Relaxed structures: BaBiO3

In BaBiO3, a fraction x of the Bi atoms was replaced by Pb. Every composition used one cell of 10 atoms with 2 of these sites, and the atoms and the lattice relaxed.

Ba2BiPbO6 (C2/m), relaxed in LDA:
{"group": "C2/m", "cell": {"a": 10.442, "b": 6.016, "c": 6.076, "beta": 125.52}, "sites": [["Ba", "4i", 0.2499, 0, 0.7437], ["Bi", "2d", 0, 0.5, 0.5], ["O", "4i", 0.2487, 0.5, 0.8184], ["O", "8j", 0.0387, 0.2506, 0.2904], ["Pb", "2a", 0, 0, 0]]}

BaPbO3 (Imma), relaxed in LDA:
{"group": "Imma", "cell": {"a": 5.955, "b": 8.421, "c": 6.053}, "sites": [["Ba", "4e", 0, 0.25, 0.4936], ["O", "4e", 0, 0.25, 0.9267], ["O", "8g", 0.25, 0.0421, 0.25], ["Pb", "4a", 0, 0, 0]]}
